Relaxed structures: BaSr3Pd

In BaSr3Pd, every Ba atom was replaced by Na, Ca or La. Each began in the structure of BaSr3Pd, and the atoms and the lattice relaxed within its symmetry.

BaSr3Pd (I4mm), relaxed in PBEsol (our DFT code):
{"group": "I4mm", "cell": {"a": 6.045, "c": 12.26}, "sites": [["Ba", "2a", 0, 0, 0.0008], ["Pd", "2a", 0, 0, 0.2459], ["Sr", "2a", 0, 0, 0.4873], ["Sr", "4b", 0, 0.5, 0.2445]]}

BaSr3Pd (I4mm), relaxed in AM05 (VASP):
{"group": "I4mm", "cell": {"a": 6.091, "c": 12.358}, "sites": [["Ba", "2a", 0, 0, 0.0016], ["Pd", "2a", 0, 0, 0.2455], ["Sr", "2a", 0, 0, 0.4869], ["Sr", "4b", 0, 0.5, 0.2445]]}

BaSr3Pd (I4mm), relaxed in OFR2 (VASP):
{"group": "I4mm", "cell": {"a": 6.091, "c": 12.456}, "sites": [["Ba", "2a", 0, 0, 0.0034], ["Pd", "2a", 0, 0, 0.2459], ["Sr", "2a", 0, 0, 0.4852], ["Sr", "4b", 0, 0.5, 0.2442]]}

BaSr3Pd (I4mm), relaxed in r2SCAN+SOC (our DFT code):
{"group": "I4mm", "cell": {"a": 6.145, "c": 12.684}, "sites": [["Ba", "2a", 0, 0, 0.0048], ["Pd", "2a", 0, 0, 0.2468], ["Sr", "2a", 0, 0, 0.483], ["Sr", "4b", 0, 0.5, 0.2441]]}

BaSr3Pd (I4mm), relaxed in HSE03 (our DFT code):
{"group": "I4mm", "cell": {"a": 6.185, "c": 12.68}, "sites": [["Ba", "2a", 0, 0, 0.0038], ["Pd", "2a", 0, 0, 0.2466], ["Sr", "2a", 0, 0, 0.4841], ["Sr", "4b", 0, 0.5, 0.2442]]}

BaSr3Pd (I4mm), relaxed in HSE06 (our DFT code):
{"group": "I4mm", "cell": {"a": 6.187, "c": 12.704}, "sites": [["Ba", "2a", 0, 0, 0.0042], ["Pd", "2a", 0, 0, 0.2466], ["Sr", "2a", 0, 0, 0.4836], ["Sr", "4b", 0, 0.5, 0.2442]]}

BaSr3Pd (I4mm), relaxed in WC (SIESTA):
{"group": "I4mm", "cell": {"a": 5.978, "c": 11.696}, "sites": [["Ba", "2a", 0, 0, 0.9909], ["Pd", "2a", 0, 0, 0.2473], ["Sr", "2a", 0, 0, 0.4971], ["Sr", "4b", 0, 0.5, 0.2438]]}

NaSr3Pd (I4mm), relaxed in PBEsol (our DFT code):
{"group": "I4mm", "cell": {"a": 5.914, "c": 11.809}, "sites": [["Na", "2a", 0, 0, 0.9956], ["Pd", "2a", 0, 0, 0.2426], ["Sr", "2a", 0, 0, 0.4914], ["Sr", "4b", 0, 0.5, 0.2466]]}

NaSr3Pd (I4mm), relaxed in AM05 (VASP):
{"group": "I4mm", "cell": {"a": 5.954, "c": 11.893}, "sites": [["Na", "2a", 0, 0, 0.9954], ["Pd", "2a", 0, 0, 0.2426], ["Sr", "2a", 0, 0, 0.491], ["Sr", "4b", 0, 0.5, 0.2469]]}

NaSr3Pd (I4mm), relaxed in r2SCAN+SOC (our DFT code):
{"group": "I4mm", "cell": {"a": 5.992, "c": 12.172}, "sites": [["Na", "2a", 0, 0, 0.0012], ["Pd", "2a", 0, 0, 0.2423], ["Sr", "2a", 0, 0, 0.4879], ["Sr", "4b", 0, 0.5, 0.2457]]}

NaSr3Pd (I4mm), relaxed in HSE06 (our DFT code):
{"group": "I4mm", "cell": {"a": 6.025, "c": 12.216}, "sites": [["Na", "2a", 0, 0, 0.0002], ["Pd", "2a", 0, 0, 0.242], ["Sr", "2a", 0, 0, 0.4886], ["Sr", "4b", 0, 0.5, 0.246]]}

CaSr3Pd (I4mm), relaxed in PBEsol (our DFT code):
{"group": "I4mm", "cell": {"a": 5.953, "c": 11.704}, "sites": [["Ca", "2a", 0, 0, 0], ["Pd", "2a", 0, 0, 0.2388], ["Sr", "2a", 0, 0, 0.4921], ["Sr", "4b", 0, 0.5, 0.246]]}

CaSr3Pd (I4mm), relaxed in AM05 (VASP):
{"group": "I4mm", "cell": {"a": 5.989, "c": 11.781}, "sites": [["Ca", "2a", 0, 0, 0.0003], ["Pd", "2a", 0, 0, 0.2386], ["Sr", "2a", 0, 0, 0.4919], ["Sr", "4b", 0, 0.5, 0.246]]}

CaSr3Pd (I4mm), relaxed in r2SCAN+SOC (our DFT code):
{"group": "I4mm", "cell": {"a": 6.045, "c": 12.029}, "sites": [["Ca", "2a", 0, 0, 0.0036], ["Pd", "2a", 0, 0, 0.2386], ["Sr", "2a", 0, 0, 0.4889], ["Sr", "4b", 0, 0.5, 0.2459]]}

CaSr3Pd (I4mm), relaxed in HSE06 (our DFT code):
{"group": "I4mm", "cell": {"a": 6.073, "c": 12.1}, "sites": [["Ca", "2a", 0, 0, 0.0025], ["Pd", "2a", 0, 0, 0.2389], ["Sr", "2a", 0, 0, 0.4894], ["Sr", "4b", 0, 0.5, 0.246]]}

LaSr3Pd (I4mm), relaxed in PBEsol (our DFT code):
{"group": "I4mm", "cell": {"a": 6.004, "c": 11.544}, "sites": [["La", "2a", 0, 0, 0.0011], ["Pd", "2a", 0, 0, 0.2322], ["Sr", "2a", 0, 0, 0.4953], ["Sr", "4b", 0, 0.5, 0.2472]]}

LaSr3Pd (I4mm), relaxed in AM05 (VASP):
{"group": "I4mm", "cell": {"a": 6.045, "c": 11.629}, "sites": [["La", "2a", 0, 0, 0.0025], ["Pd", "2a", 0, 0, 0.2312], ["Sr", "2a", 0, 0, 0.495], ["Sr", "4b", 0, 0.5, 0.2471]]}

LaSr3Pd (I4mm), relaxed in OFR2 (VASP):
{"group": "I4mm", "cell": {"a": 6.056, "c": 11.711}, "sites": [["La", "2a", 0, 0, 0.0044], ["Pd", "2a", 0, 0, 0.2316], ["Sr", "2a", 0, 0, 0.4927], ["Sr", "4b", 0, 0.5, 0.247]]}

LaSr3Pd (I4mm), relaxed in r2SCAN+SOC (our DFT code):
{"group": "I4mm", "cell": {"a": 6.111, "c": 11.889}, "sites": [["La", "2a", 0, 0, 0.006], ["Pd", "2a", 0, 0, 0.2323], ["Sr", "2a", 0, 0, 0.4913], ["Sr", "4b", 0, 0.5, 0.2466]]}

LaSr3Pd (I4mm), relaxed in HSE03 (our DFT code):
{"group": "I4mm", "cell": {"a": 6.123, "c": 11.946}, "sites": [["La", "2a", 0, 0, 0.0055], ["Pd", "2a", 0, 0, 0.2328], ["Sr", "2a", 0, 0, 0.4918], ["Sr", "4b", 0, 0.5, 0.2464]]}

LaSr3Pd (I4mm), relaxed in HSE06 (our DFT code):
{"group": "I4mm", "cell": {"a": 6.123, "c": 11.962}, "sites": [["La", "2a", 0, 0, 0.0059], ["Pd", "2a", 0, 0, 0.2327], ["Sr", "2a", 0, 0, 0.4916], ["Sr", "4b", 0, 0.5, 0.2463]]}

LaSr3Pd (I4mm), relaxed in WC (SIESTA):
{"group": "I4mm", "cell": {"a": 5.955, "c": 11.247}, "sites": [["La", "2a", 0, 0, 0.9923], ["Pd", "2a", 0, 0, 0.234], ["Sr", "2a", 0, 0, 0.5017], ["Sr", "4b", 0, 0.5, 0.2474]]}

CaSr3Pd (I4mm), held on the lattice of BaSr3Pd, relaxed in r2SCAN (our DFT code):
{"group": "I4mm", "cell": {"a": 6.147, "c": 12.685}, "sites": [["Ca", "2a", 0, 0, 0.014], ["Pd", "2a", 0, 0, 0.2392], ["Sr", "2a", 0, 0, 0.48], ["Sr", "4b", 0, 0.5, 0.2448]]}

CaSr3Pd (I4mm), held on the lattice of BaSr3Pd, relaxed in PBEsol (our DFT code):
{"group": "I4mm", "cell": {"a": 6.045, "c": 12.26}, "sites": [["Ca", "2a", 0, 0, 0.0093], ["Pd", "2a", 0, 0, 0.2393], ["Sr", "2a", 0, 0, 0.484], ["Sr", "4b", 0, 0.5, 0.2452]]}

CaSr3Pd (I4mm), held on the lattice of BaSr3Pd, relaxed in AM05 (VASP):
{"group": "I4mm", "cell": {"a": 6.091, "c": 12.358}, "sites": [["Ca", "2a", 0, 0, 0.0097], ["Pd", "2a", 0, 0, 0.239], ["Sr", "2a", 0, 0, 0.4838], ["Sr", "4b", 0, 0.5, 0.2452]]}

CaSr3Pd (I4mm), held on the lattice of BaSr3Pd, relaxed in r2SCAN+SOC (our DFT code):
{"group": "I4mm", "cell": {"a": 6.145, "c": 12.685}, "sites": [["Ca", "2a", 0, 0, 0.014], ["Pd", "2a", 0, 0, 0.2392], ["Sr", "2a", 0, 0, 0.48], ["Sr", "4b", 0, 0.5, 0.2448]]}

CaSr3Pd (I4mm), held on the lattice of BaSr3Pd, relaxed in HSE06 (our DFT code):
{"group": "I4mm", "cell": {"a": 6.187, "c": 12.705}, "sites": [["Ca", "2a", 0, 0, 0.0123], ["Pd", "2a", 0, 0, 0.2395], ["Sr", "2a", 0, 0, 0.4811], ["Sr", "4b", 0, 0.5, 0.245]]}
